Relaxed structures: YPt5Pd2

In YPt5Pd2, one Pd atom in 8 was replaced by Cu or Au. All runs used one cell of 32 atoms, in which the atoms and the lattice relaxed.

YPt5Pd2 (Pbam), relaxed in HISS:
{"group": "Pbam", "cell": {"a": 5.632, "b": 11.468, "c": 3.969}, "sites": [["Pd", "4h", 0.2389, 0.875, 0.5], ["Pt", "2c", 0, 0.5, 0], ["Pt", "4g", 0.0296, 0.2489, 0], ["Pt", "4h", 0.227, 0.6302, 0.5], ["Y", "2a", 0, 0, 0]]}

Cu substituting for Pd in YPt5Pd2 (Pbam), 1 in 8, relaxed in r2SCAN:
32
Lattice="-5.641 0.0009 -3.9885 5.641 -0.0009 -3.9885 0.0017 -11.4781 0" pbc="T T T"
Pt 0.016 -5.755 -7.96
Pd -1.384 -10.014 -5.983
Pt 1.522 -9.995 -5.983
Cu 1.362 -7.31 -5.983
Pt -1.303 -7.221 -5.983
Pd -1.424 -4.299 -5.983
Pt 1.318 -4.286 -5.983
Pt -1.502 -1.484 -5.983
Pd 1.391 -1.458 -5.983
Y -5.637 -11.469 -3.987
Pt -2.818 -11.473 -3.991
Y 0.004 -11.47 -3.99
Pt 2.823 -11.474 -3.985
Pt -5.525 -8.59 -3.97
Pt -2.729 -8.57 -3.969
Pt 0.116 -8.59 -4.007
Pt 2.912 -8.571 -4.008
Pt 0.016 -5.755 -4.006
Y -2.819 -5.738 -3.979
Y 2.822 -5.739 -3.998
Pt -2.921 -2.887 -3.988
Pt -0.099 -2.856 -3.987
Pt 2.72 -2.888 -3.989
Pt 5.542 -2.857 -3.99
Pd -1.382 -10.013 -1.994
Pt 1.509 -9.974 -1.994
Pt -1.338 -7.213 -1.994
Pd 1.431 -7.179 -1.994
Pd -1.435 -4.289 -1.994
Pt 1.318 -4.262 -1.994
Pt -1.504 -1.477 -1.994
Pd 1.39 -1.45 -1.994

Cu substituting for Pd in YPt5Pd2 (Pbam), 1 in 8, relaxed in PBEsol:
32
Lattice="-5.6014 0.0038 -3.9663 5.6014 -0.0038 -3.9663 0.0077 -11.3616 0" pbc="T T T"
Pt 0.013 -5.693 -7.918
Pd -1.37 -9.916 -5.949
Pt 1.506 -9.89 -5.949
Cu 1.355 -7.214 -5.949
Pt -1.307 -7.146 -5.949
Pd -1.414 -4.256 -5.949
Pt 1.318 -4.238 -5.949
Pt -1.479 -1.47 -5.949
Pd 1.387 -1.44 -5.949
Y -5.589 -11.35 -3.964
Pt -2.79 -11.356 -3.969
Y 0.012 -11.354 -3.968
Pt 2.811 -11.36 -3.963
Pt 0.104 -8.498 -3.985
Pt 2.885 -8.499 -3.984
Y -2.801 -5.682 -3.954
Pt 0.013 -5.693 -3.981
Y 2.801 -5.686 -3.979
Pt 2.718 -2.853 -3.967
Pt -2.883 -2.849 -3.965
Pt -0.081 -2.835 -3.965
Pt 5.52 -2.839 -3.968
Pt -5.497 -8.494 -3.947
Pt -2.716 -8.495 -3.948
Pd -1.369 -9.916 -1.983
Pt 1.494 -9.873 -1.983
Pt -1.331 -7.143 -1.983
Pd 1.423 -7.106 -1.983
Pd -1.42 -4.246 -1.983
Pt 1.322 -4.219 -1.983
Pt -1.48 -1.463 -1.983
Pd 1.385 -1.435 -1.983

Cu substituting for Pd in YPt5Pd2 (Pbam), 1 in 8, relaxed in HSE06:
32
Lattice="-5.6335 -0.004 -3.9738 5.6335 0.004 -3.9738 -0.0081 -11.4679 0" pbc="T T T"
Pd -1.363 -10.013 -5.961
Pt 1.528 -9.983 -5.961
Cu 1.383 -7.292 -5.961
Pt -1.29 -7.216 -5.961
Pd -1.443 -4.307 -5.961
Pt 1.303 -4.279 -5.961
Pt -1.521 -1.487 -5.961
Pd 1.36 -1.447 -5.961
Y -5.639 -11.466 -3.973
Pt -2.823 -11.464 -3.975
Y -0.006 -11.462 -3.975
Pt 2.811 -11.46 -3.972
Pt -5.493 -8.589 -3.959
Pt -2.698 -8.568 -3.961
Pt 0.14 -8.585 -3.988
Pt 2.936 -8.564 -3.986
Pt -5.621 -5.752 -3.962
Y -2.817 -5.731 -3.973
Pt 0.012 -5.748 -3.986
Y 2.817 -5.727 -3.975
Pt -2.956 -2.883 -3.973
Pt -0.14 -2.857 -3.971
Pt 2.677 -2.879 -3.974
Pt 5.494 -2.853 -3.976
Pd -1.366 -10.01 -1.987
Pt 1.516 -9.968 -1.987
Pt -1.333 -7.208 -1.987
Pd 1.444 -7.164 -1.987
Pd -1.462 -4.3 -1.987
Pt 1.296 -4.248 -1.987
Pt -1.522 -1.482 -1.987
Pd 1.362 -1.436 -1.987

Cu substituting for Pd in YPt5Pd2 (Pbam), 1 in 8, relaxed in HISS:
32
Lattice="-5.6232 -0.0054 -3.96 5.6232 0.0054 -3.96 -0.011 -11.4703 0" pbc="T T T"
Pd -1.352 -10.02 -5.94
Pt 1.534 -9.982 -5.94
Cu 1.391 -7.295 -5.94
Pt -1.274 -7.222 -5.94
Pd -1.451 -4.312 -5.94
Pt 1.292 -4.28 -5.94
Pt -1.532 -1.491 -5.94
Pd 1.342 -1.443 -5.94
Y -5.633 -11.47 -3.959
Pt -2.822 -11.467 -3.961
Y -0.01 -11.464 -3.961
Pt 2.802 -11.462 -3.959
Pt 0.157 -8.589 -3.973
Pt 2.946 -8.562 -3.97
Pt 0.015 -5.75 -3.973
Y -2.81 -5.731 -3.961
Y 2.814 -5.726 -3.959
Pt -2.972 -2.886 -3.959
Pt -0.161 -2.855 -3.957
Pt 2.651 -2.88 -3.961
Pt 5.462 -2.85 -3.962
Pt -5.467 -8.595 -3.947
Pt -2.678 -8.568 -3.95
Pt -5.608 -5.756 -3.947
Pd -1.355 -10.016 -1.98
Pt 1.522 -9.966 -1.98
Pt -1.325 -7.212 -1.98
Pd 1.449 -7.159 -1.98
Pd -1.469 -4.306 -1.98
Pt 1.283 -4.245 -1.98
Pt -1.533 -1.487 -1.98
Pd 1.346 -1.431 -1.98

Au substituting for Pd in YPt5Pd2 (Pbam), 1 in 8, relaxed in r2SCAN:
32
Lattice="-5.6554 -0.0068 -4.0056 5.6554 0.0068 -4.0056 -0.0138 -11.5085 0" pbc="T T T"
Pd -1.403 -10.062 -6.008
Pt 1.492 -10.064 -6.008
Pt -1.352 -7.248 -6.008
Au 1.419 -7.232 -6.008
Pd -1.418 -4.288 -6.008
Pt 1.328 -4.254 -6.008
Pt -1.508 -1.487 -6.008
Pd 1.387 -1.455 -6.008
Pt -5.581 -8.669 -4.026
Pt 0.074 -8.662 -3.985
Pt -2.738 -8.627 -4.013
Pt 2.917 -8.621 -3.998
Y -2.816 -5.736 -4.035
Pt 0 -5.743 -3.995
Y 2.839 -5.729 -3.977
Pt -2.93 -2.889 -4.006
Pt -0.104 -2.858 -4.002
Pt 2.725 -2.882 -4.005
Pt 5.551 -2.851 -4.01
Pt -2.828 -0.008 -4.009
Y -0.003 -0.004 -4
Pt 2.828 -0.001 -4.003
Pd -1.417 -10.055 -2.003
Pt 1.5 -10.024 -2.003
Pt -1.326 -7.222 -2.003
Pd 1.423 -7.207 -2.003
Pd -1.443 -4.299 -2.003
Pt 1.316 -4.251 -2.003
Pt -1.516 -1.493 -2.003
Pd 1.395 -1.451 -2.003
Pt 0 -5.743 -0.011
Y -0.003 -0.004 -0.006

Au substituting for Pd in YPt5Pd2 (Pbam), 1 in 8, relaxed in PBEsol:
32
Lattice="-5.6148 -0.0049 -3.9835 5.6148 0.0049 -3.9835 -0.0099 -11.3899 0" pbc="T T T"
Pd -1.393 -9.961 -5.975
Pt 1.475 -9.955 -5.975
Pt -1.35 -7.175 -5.975
Au 1.409 -7.149 -5.975
Pd -1.406 -4.247 -5.975
Pt 1.33 -4.211 -5.975
Pt -1.485 -1.473 -5.975
Pd 1.382 -1.438 -5.975
Pt -5.553 -8.568 -4.002
Pt 0.061 -8.563 -3.965
Pt -2.73 -8.547 -3.991
Pt 2.884 -8.542 -3.976
Y -2.796 -5.678 -4.011
Pt -0.001 -5.685 -3.972
Y 2.819 -5.673 -3.956
Pt -2.893 -2.851 -3.984
Pt -0.086 -2.837 -3.98
Pt 2.722 -2.846 -3.983
Pt 5.529 -2.832 -3.987
Pt -2.807 -0.006 -3.986
Y -0.002 -0.004 -3.978
Pt 2.807 -0.001 -3.98
Pd -1.405 -9.954 -1.992
Pt 1.48 -9.919 -1.992
Pt -1.325 -7.151 -1.992
Pd 1.412 -7.131 -1.992
Pd -1.429 -4.256 -1.992
Pt 1.319 -4.207 -1.992
Pt -1.492 -1.478 -1.992
Pd 1.388 -1.434 -1.992
Pt -0.001 -5.685 -0.012
Y -0.002 -0.004 -0.005

Au substituting for Pd in YPt5Pd2 (Pbam), 1 in 8, relaxed in HSE06:
32
Lattice="-5.6472 -0.0119 -3.9895 5.6472 0.0119 -3.9895 -0.0241 -11.4969 0" pbc="T T T"
Pd -1.385 -10.059 -5.984
Pt 1.5 -10.05 -5.984
Pt -1.336 -7.244 -5.984
Au 1.431 -7.224 -5.984
Pd -1.441 -4.295 -5.984
Pt 1.309 -4.252 -5.984
Pt -1.527 -1.49 -5.984
Pd 1.356 -1.446 -5.984
Pt -5.544 -8.662 -4.011
Pt -2.708 -8.62 -3.997
Pt 0.103 -8.65 -3.968
Pt 2.939 -8.608 -3.982
Y -2.811 -5.728 -4.025
Pt 0.001 -5.74 -3.979
Y 2.836 -5.716 -3.954
Pt -2.968 -2.886 -3.99
Pt -0.146 -2.858 -3.985
Pt 2.679 -2.874 -3.989
Pt 5.501 -2.846 -3.994
Pt -2.823 -0.01 -3.992
Y -0.003 -0.004 -3.984
Pt 2.824 0.002 -3.987
Pd -1.396 -10.051 -1.995
Pt 1.507 -10.013 -1.995
Pt -1.32 -7.215 -1.995
Pd 1.438 -7.189 -1.995
Pd -1.469 -4.308 -1.995
Pt 1.293 -4.242 -1.995
Pt -1.536 -1.496 -1.995
Pd 1.363 -1.439 -1.995
Pt 0.001 -5.74 -0.011
Y -0.003 -0.004 -0.005

Au substituting for Pd in YPt5Pd2 (Pbam), 1 in 8, relaxed in HISS:
32
Lattice="-5.6422 -0.0137 -3.9676 5.6422 0.0137 -3.9676 -0.0278 -11.5124 0" pbc="T T T"
Pd -1.377 -10.076 -5.951
Pt 1.507 -10.057 -5.951
Pt -1.322 -7.259 -5.951
Au 1.437 -7.234 -5.951
Pd -1.45 -4.304 -5.951
Pt 1.298 -4.258 -5.951
Pt -1.541 -1.497 -5.951
Pd 1.341 -1.444 -5.951
Pt -5.522 -8.679 -3.99
Pt -2.691 -8.628 -3.976
Pt 2.951 -8.614 -3.96
Pt -5.639 -5.762 -3.977
Y -2.806 -5.734 -4.005
Pt 0.003 -5.749 -3.958
Pt -2.987 -2.894 -3.968
Pt -0.168 -2.857 -3.963
Pt 2.655 -2.88 -3.967
Pt 5.474 -2.843 -3.972
Pt -2.821 -0.011 -3.97
Y -0.005 -0.005 -3.962
Pt 2.821 0.002 -3.966
Pt 0.12 -8.665 -3.945
Y 2.836 -5.72 -3.93
Pd -1.388 -10.068 -1.984
Pt 1.514 -10.022 -1.984
Pt -1.313 -7.228 -1.984
Pd 1.444 -7.194 -1.984
Pd -1.477 -4.32 -1.984
Pt 1.278 -4.243 -1.984
Pt -1.549 -1.503 -1.984
Pd 1.348 -1.436 -1.984
Y -0.005 -0.005 -0.005
